Nb4AlC2 (R-3m)

This crystal was derived from Nb4GaC2 (R-3m) by replacing Ga by Al.

How was it computed?
The geometry is from r2SCAN (500 eV cutoff) under symmetry constraints. Values from the hybrid HSE06, PBEsol and the machine-learned potential PET-MAD-S 1.6 follow a separate relaxation.

Computing times, on virtual CPUs of a shared AMD EPYC server
Method | k-points | One run
r2SCAN | 14×14×14 | 2.2 min on 1 CPU
PBEsol | 14×14×14 | 70 s on 1 CPU
HSE06 | 11×11×11 | 28 s on 16 CPUs
HSEsol | 11×11×11 | 30 s on 16 CPUs
PET-MAD-S 1.6 | n/a | under 1 s on 1 CPU
One run is the wall time to compute the 7-atom cell from scratch, at fixed geometry with those k-points, plus any analysis of its bands, orbitals and charges, which differs between methods.

The formation energy's elemental references include diamond-cubic C. HSE06 tends to make a metal's bands too wide and its moments too large, so a GGA is often nearer to measurement. The density of states is a broadened average over interpolated bands, and can be 20% or more from the value at the Fermi level itself.

Where are the atoms?
The crystal is trigonal (R-3m). Its primitive cell in extended XYZ format, in Å:
7
Lattice="1.5608 0 2.7033 -3.1215 0 0 1.5608 -12.03 -0.9011" pbc="T T T"
C 1.561 -8.5 0.901
C -1.561 -3.53 0.901
Al 0 0 0
Nb 0 -7.273 1.802
Nb 0 -4.757 0
Nb 0 -2.287 1.802
Nb 0 -9.743 0

What is known of its stability?
At 0 K, PBEsol finds no imaginary vibration at the zone centre.

What does the calculation predict?
Property | r2SCAN | HSE06 | PBEsol | PET-MAD-S 1.6
Formation energy (eV/atom) | −0.564 | −0.609 | −0.521 | −0.592
Volume per atom (Å³) | 14.50 | 14.32 | 14.24 | 14.44
Bulk modulus (GPa) | n/a | n/a | 198 | 185
Density of states at E_F (states/eV per atom) | 0.48 | 0.41 | 0.49 | n/a
Shear modulus (GPa) | n/a | n/a | 95 | 84
Debye temperature from elasticity (K) | n/a | n/a | 502 | 476
Highest phonon at Γ (cm⁻¹) | n/a | n/a | 650 | 618

It has no band gap in r2SCAN, and the states at the Fermi level are mainly Nb d. It has none in HSE06 or HSEsol either.